Computed properties of GdSc3In2N6 (P3m1)

This crystal was built from YSc3In2N6 (P3m1; itself made from ScN by substitution) by replacing Y by Gd.

How was it computed?
The geometry is from PBEsol (our DFT code, 420 eV cutoff) under symmetry constraints. Values from the hybrid HSE06 (our DFT code) and the machine-learned potential PET-OMat-S follow a separate relaxation.

Computing times, on virtual CPUs of a shared AMD EPYC server
Method | k-points | One run
PBEsol (our DFT code) | 11×11×2 | 85 s on 2 CPUs
r2SCAN (VASP) | 11×11×2 | not given
HSE06 (our DFT code) | 10×10×2 | 2.7 min on 12 CPUs
PET-OMat-S | n/a | under 1 s on 1 CPU
One run is the wall time to compute the 12-atom cell from scratch, at fixed geometry with those k-points, plus any analysis of its bands, orbitals and charges, which differs between methods.

PBEsol: Without U the 4f levels lie too near the Fermi level. HSE06: An open 4f shell can settle in one of several states, which need not be the lowest. Bulk GdSc3In2N6 was computed with parallel spins. At its relaxed geometry under PBEsol, the lower of two antiparallel starts ends within 15 meV per magnetic atom, so the true order is left open.

Where are the atoms?
The crystal is trigonal, P3m1 (No. 156), with a = 3.267 Å, c = 15.870 Å. Its sites are N 1c (2/3, 1/3, 0.0730), 1a (0, 0, 0.2435), 1b (1/3, 2/3, 0.4132), 1c (2/3, 1/3, 0.5956), 1a (0, 0, 0.7557), 1b (1/3, 2/3, 0.9158); Sc 1a (0, 0, 0.9971), 1b (1/3, 2/3, 0.6768), 1c (2/3, 1/3, 0.8367); Gd 1a (0, 0, 0.5035); In 1b (1/3, 2/3, 0.1594), 1c (2/3, 1/3, 0.3297).

What does the calculation predict?
Band gap (eV): PBEsol gives 0.17, HSE06 gives 1.21
Formation energy (eV/atom): PBEsol gives −1.225, HSE06 gives −1.178, PET-OMat-S gives −1.136
Spin moment per atom (μB): PBEsol gives 0.58, HSE06 gives 0.58
Volume per atom (Å³): PBEsol gives 12.22, HSE06 gives 12.36, PET-OMat-S gives 12.66

The PBEsol gap is so narrow that the bands may be crossed or inverted.

What is known of its stability?
At 0 K, PET-OMat-S finds no imaginary vibration in a supercell of 48 atoms.